Relaxed structures from a DFT study of InAs (F-43m) with Si on 3.12% of the In sites (5.6×10²⁰ cm⁻³); periodic array of neutral dopants, at the undoped r2SCAN+rVV10 lattice

They can include metastable forms, forms that only their symmetry keeps from distorting, and reference structures, such as a clean host or a free molecule. Many lattices were held, and may come from another functional.

A doped cell (32 As, 31 In and 1 Si atoms), relaxed in r2SCAN on the undoped crystal's lattice:
64
Lattice="12.1647 0 0 0 12.1647 0 0 0 12.1647" pbc="T T T"
Si 0 0 0
In 6.083 0.001 0
In 9.156 3.009 0.025
In 0 6.083 0
In 6.082 6.082 0
In 3.011 9.154 0.023
As 1.396 1.396 1.395
As 10.769 10.768 1.395
As 7.596 1.521 1.524
As 4.538 4.538 1.509
As 10.644 4.57 1.523
As 1.523 7.595 1.523
As 7.626 7.626 1.508
As 4.57 10.643 1.522
In 9.155 0.021 3.012
In 6.071 3.044 3.044
In 12.143 3.009 3.01
In 3.045 6.07 3.045
In 9.12 6.094 3.044
In 6.093 9.12 3.044
In 0.022 9.154 3.01
In 3.01 12.142 3.01
As 4.539 1.509 4.538
As 1.509 4.538 4.539
As 10.655 7.626 4.539
As 7.626 10.655 4.54
As 10.643 1.523 4.57
As 7.603 4.561 4.56
As 4.561 7.604 4.561
As 1.521 10.643 4.569
In 0 0.001 6.082
In 6.082 0 6.083
In 3.045 3.045 6.072
In 9.119 3.046 6.093
In 0 6.082 6.083
In 6.083 6.082 6.082
In 3.044 9.121 6.092
In 9.119 9.119 6.072
As 1.523 1.522 7.595
As 7.626 1.51 7.625
As 10.656 4.538 7.626
As 4.561 4.562 7.604
As 1.508 7.627 7.625
As 7.604 7.603 7.604
As 10.642 10.644 7.594
As 4.538 10.655 7.626
In 6.094 3.045 9.12
In 3.045 6.095 9.119
In 9.12 6.07 9.121
In 6.071 9.12 9.12
In 3.01 0.023 9.155
In 0.024 3.01 9.154
In 12.141 9.155 9.153
In 9.155 12.144 9.153
As 4.57 1.522 10.642
As 1.522 4.571 10.641
As 10.643 7.595 10.642
As 7.595 10.644 10.642
As 7.627 4.537 10.658
As 4.539 7.626 10.656
As 10.77 1.396 10.769
As 1.395 10.768 10.769
In 3.01 3.011 12.14
In 9.154 9.155 12.14
